Relaxed structures: Cs2Li3Br5

Films of Cs2Li3Br5 with (010) faces were cut to different thicknesses. Each has the bulk's composition, and bare surfaces. Indices refer to the conventional cell of the ordered crystal (C2/m). The in-plane lattice was held at the bulk's, and all atoms relaxed.

The (010) surface of Cs2Li3Br5 (C2/m), 4.3 Å film, relaxed in HSE06:
20
Lattice="14.74 -0.0293 0 -2.4076 9.8667 0 0 0 15.1627" pbc="T T F"
Br -1.204 4.933 5.39
Br 1.446 1.594 6.009
Li 13.99 2.605 5.999
Li -1.658 7.232 5.999
Br 10.886 8.244 6.009
Br 7.916 3.031 7.068
Br 4.417 6.807 7.068
Cs 4.565 0.158 7.274
Cs 7.767 9.679 7.274
Li 0 0 7.363
Li 6.166 4.919 7.8
Cs 1.601 4.76 7.889
Cs 10.731 5.077 7.889
Br 12.99 1.859 8.095
Br -0.658 7.979 8.095
Li 6.916 2.284 9.164
Br 4.72 3.325 9.153
Br 7.612 6.512 9.153
Li 5.416 7.553 9.164
Br 7.37 -0.015 9.773

The (010) surface of Cs2Li3Br5 (C2/m), 4.3 Å film, relaxed in PBEsol:
20
Lattice="14.4524 0.0002 0 -2.3412 9.6453 0 0 0 15.1627" pbc="T T F"
Br -1.171 4.823 5.314
Li 13.709 2.517 5.928
Li -1.597 7.128 5.928
Br 1.468 1.511 6.036
Br 10.643 8.134 6.036
Br 7.776 2.915 7.08
Br 4.336 6.731 7.08
Li 0 0 7.437
Cs 4.512 0.154 7.376
Cs 7.599 9.492 7.376
Li 6.056 4.823 7.725
Cs 1.543 4.669 7.787
Cs 10.568 4.977 7.787
Br 12.732 1.908 8.083
Br -0.621 7.737 8.083
Br 4.587 3.311 9.127
Br 7.524 6.334 9.127
Li 6.799 2.306 9.234
Li 5.312 7.34 9.234
Br 7.226 0 9.849

The (010) surface of Cs2Li3Br5 (C2/m), 4.3 Å film, relaxed in r2SCAN:
20
Lattice="14.6875 0.0249 0 -2.3628 9.8259 0 0 0 15.1627" pbc="T T F"
Br -1.181 4.913 5.355
Br 1.463 1.569 6.02
Li 13.938 2.623 5.954
Li -1.613 7.228 5.954
Br 10.862 8.281 6.02
Br 7.913 3.016 7.077
Br 4.412 6.835 7.077
Cs 4.589 0.172 7.282
Cs 7.736 9.679 7.282
Li 0 0 7.398
Li 6.162 4.925 7.764
Cs 1.574 4.753 7.881
Cs 10.751 5.097 7.881
Br 12.937 1.934 8.086
Br -0.612 7.917 8.086
Br 4.699 3.356 9.143
Br 7.625 6.495 9.143
Li 6.912 2.327 9.208
Li 5.413 7.523 9.208
Br 7.344 0.012 9.808

The (010) surface of Cs2Li3Br5 (C2/m), 6.5 Å film, relaxed in HSE06:
30
Lattice="14.74 -0.0293 0 -2.4076 9.8667 0 0 0 17.3255" pbc="T T F"
Br -1.204 4.933 6.277
Cs 4.529 0.404 6.361
Br 8.004 3.27 6.4
Br 4.329 6.568 6.4
Cs 7.803 9.434 6.361
Br 1.198 1.549 6.714
Br 11.134 8.289 6.714
Li 13.816 2.585 6.835
Li -1.483 7.252 6.835
Li 6.166 4.919 7.019
Li 0 0 8.663
Br 7.37 -0.015 8.663
Br 12.305 1.73 8.663
Li 7.37 2.484 8.663
Br 4.961 3.247 8.663
Cs 1.763 4.778 8.663
Cs 10.569 5.059 8.663
Br 7.371 6.591 8.663
Li 4.963 7.353 8.663
Br 0.028 8.107 8.663
Li 6.166 4.919 10.306
Li 13.816 2.585 10.491
Li -1.483 7.252 10.491
Br 1.198 1.549 10.612
Br 11.134 8.289 10.612
Br 8.004 3.27 10.926
Br 4.329 6.568 10.926
Cs 4.529 0.404 10.964
Br -1.204 4.933 11.048
Cs 7.803 9.434 10.964

The (010) surface of Cs2Li3Br5 (C2/m), 6.5 Å film, relaxed in PBEsol:
30
Lattice="14.4524 0.0002 0 -2.3412 9.6453 0 0 0 17.3255" pbc="T T F"
Br -1.171 4.823 6.321
Cs 4.498 0.355 6.409
Br 7.912 3.187 6.403
Br 4.199 6.459 6.403
Cs 7.613 9.29 6.409
Br 1.23 1.483 6.743
Br 10.881 8.162 6.743
Li 13.531 2.493 6.823
Li -1.42 7.152 6.823
Li 6.056 4.823 7.011
Li 0 0 8.663
Br 7.226 0 8.663
Br 12.018 1.701 8.663
Li 7.272 2.472 8.663
Br 4.864 3.181 8.663
Cs 1.699 4.646 8.663
Cs 10.412 4.999 8.663
Br 7.247 6.464 8.663
Li 4.839 7.174 8.663
Br 0.093 7.945 8.663
Li 6.056 4.823 10.315
Li 13.531 2.493 10.503
Li -1.42 7.152 10.503
Br 1.23 1.483 10.583
Br 10.881 8.162 10.583
Cs 4.498 0.355 10.916
Br 7.912 3.187 10.923
Br 4.199 6.459 10.923
Cs 7.613 9.29 10.916
Br -1.171 4.823 11.005

The (010) surface of Cs2Li3Br5 (C2/m), 6.5 Å film, relaxed in r2SCAN:
30
Lattice="14.6875 0.0249 0 -2.3628 9.8259 0 0 0 17.3255" pbc="T T F"
Br -1.181 4.913 6.301
Cs 4.545 0.364 6.368
Br 8.033 3.268 6.401
Br 4.292 6.583 6.401
Cs 7.78 9.487 6.368
Br 1.219 1.536 6.72
Br 11.106 8.315 6.72
Li 13.761 2.602 6.819
Li -1.436 7.249 6.819
Li 6.162 4.925 7.011
Li 0 0 8.663
Br 7.344 0.012 8.663
Br 12.245 1.767 8.663
Li 7.374 2.503 8.663
Br 4.963 3.252 8.663
Cs 1.756 4.75 8.663
Cs 10.569 5.101 8.663
Br 7.362 6.599 8.663
Li 4.95 7.348 8.663
Br 0.08 8.084 8.663
Li 6.162 4.925 10.315
Li 13.761 2.602 10.506
Li -1.436 7.249 10.506
Br 1.219 1.536 10.606
Br 11.106 8.315 10.606
Br 8.033 3.268 10.924
Br 4.292 6.583 10.924
Cs 4.545 0.364 10.957
Br -1.181 4.913 11.024
Cs 7.78 9.487 10.957

The (010) surface of Cs2Li3Br5 (C2/m), 8.7 Å film, relaxed in HSE06:
40
Lattice="14.74 -0.0293 0 -2.4076 9.8667 0 0 0 19.4882" pbc="T T F"
Br -1.204 4.933 5.852
Br 1.19 1.591 6.389
Br 11.142 8.246 6.389
Li 13.77 2.596 6.522
Li -1.437 7.242 6.522
Cs 4.677 0.71 6.659
Br 7.789 3.193 6.657
Br 4.543 6.645 6.657
Cs 7.656 9.128 6.659
Li 6.166 4.919 7.559
Li 0 0 8.125
Cs 1.769 4.796 8.097
Cs 10.563 5.042 8.097
Br 12.33 1.683 8.339
Br 0.003 8.154 8.339
Br 7.37 -0.015 9.047
Li 7.352 2.477 9.024
Li 4.98 7.36 9.024
Br 4.99 3.328 9.189
Br 7.342 6.509 9.189
Br 1.176 1.591 10.299
Br 11.157 8.247 10.299
Br -1.204 4.933 10.441
Li 13.554 2.412 10.464
Li -1.222 7.425 10.464
Br 8.577 3.206 11.149
Br 3.756 6.631 11.149
Cs 4.397 0.123 11.391
Li 6.166 4.919 11.363
Cs 7.935 9.714 11.391
Li 0 0 11.929
Br 13.117 1.696 12.831
Cs 1.49 4.209 12.829
Cs 10.843 5.628 12.829
Br -0.784 8.141 12.831
Li 7.137 2.294 12.966
Li 5.196 7.544 12.966
Br 4.976 3.328 13.099
Br 7.356 6.51 13.099
Br 7.37 -0.015 13.636

The (010) surface of Cs2Li3Br5 (C2/m), 8.7 Å film, relaxed in PBEsol:
40
Lattice="14.4524 0.0002 0 -2.3412 9.6453 0 0 0 19.4882" pbc="T T F"
Br -1.171 4.823 5.88
Br 1.226 1.526 6.427
Br 10.885 8.119 6.427
Li 13.49 2.501 6.496
Li -1.378 7.145 6.496
Br 7.665 3.076 6.694
Br 4.447 6.569 6.694
Cs 4.655 0.685 6.751
Cs 7.457 8.961 6.751
Li 6.056 4.823 7.563
Cs 1.724 4.68 8.092
Cs 10.388 4.965 8.092
Li 0 0 8.193
Br 12.038 1.651 8.334
Br 0.073 7.994 8.334
Li 7.241 2.465 9.075
Li 4.871 7.18 9.075
Br 7.226 0 9.161
Br 4.874 3.281 9.22
Br 7.238 6.364 9.22
Br 1.182 1.541 10.268
Br -1.171 4.823 10.327
Br 10.929 8.104 10.268
Li 13.267 2.358 10.413
Li -1.156 7.288 10.413
Br 8.47 3.172 11.154
Br 3.641 6.474 11.154
Li 6.056 4.823 11.296
Cs 4.332 0.142 11.397
Cs 7.779 9.503 11.397
Li 0 0 11.925
Cs 1.401 4.138 12.737
Cs 10.71 5.507 12.737
Br 12.843 1.746 12.794
Br -0.732 7.899 12.794
Li 7.018 2.322 12.992
Li 5.093 7.323 12.992
Br 4.829 3.296 13.062
Br 7.282 6.349 13.062
Br 7.226 0 13.608

The (010) surface of Cs2Li3Br5 (C2/m), 8.7 Å film, relaxed in r2SCAN:
40
Lattice="14.6875 0.0249 0 -2.3628 9.8259 0 0 0 19.4882" pbc="T T F"
Br -1.181 4.913 5.881
Br 1.21 1.573 6.398
Br 11.114 8.278 6.398
Li 13.716 2.611 6.506
Li -1.391 7.24 6.506
Cs 4.702 0.681 6.676
Br 7.797 3.17 6.671
Br 4.528 6.681 6.671
Cs 7.623 9.17 6.676
Li 6.162 4.925 7.554
Li 0 0 8.15
Cs 1.781 4.77 8.12
Cs 10.544 5.081 8.12
Br 12.258 1.718 8.343
Br 0.067 8.132 8.343
Li 7.351 2.494 9.049
Li 4.973 7.357 9.049
Br 7.344 0.012 9.114
Br 4.98 3.338 9.196
Br 7.345 6.512 9.196
Br 1.183 1.587 10.292
Br 11.142 8.264 10.292
Li 13.498 2.456 10.439
Br -1.181 4.913 10.374
Li -1.174 7.395 10.439
Br 8.592 3.232 11.145
Br 3.732 6.619 11.145
Li 6.162 4.925 11.339
Cs 4.382 0.155 11.368
Cs 7.943 9.695 11.368
Li 0 0 11.934
Br 13.053 1.78 12.817
Cs 1.46 4.244 12.813
Cs 10.864 5.607 12.813
Br -0.729 8.07 12.817
Li 7.134 2.34 12.983
Li 5.191 7.511 12.983
Br 4.952 3.352 13.09
Br 7.373 6.499 13.09
Br 7.344 0.012 13.607
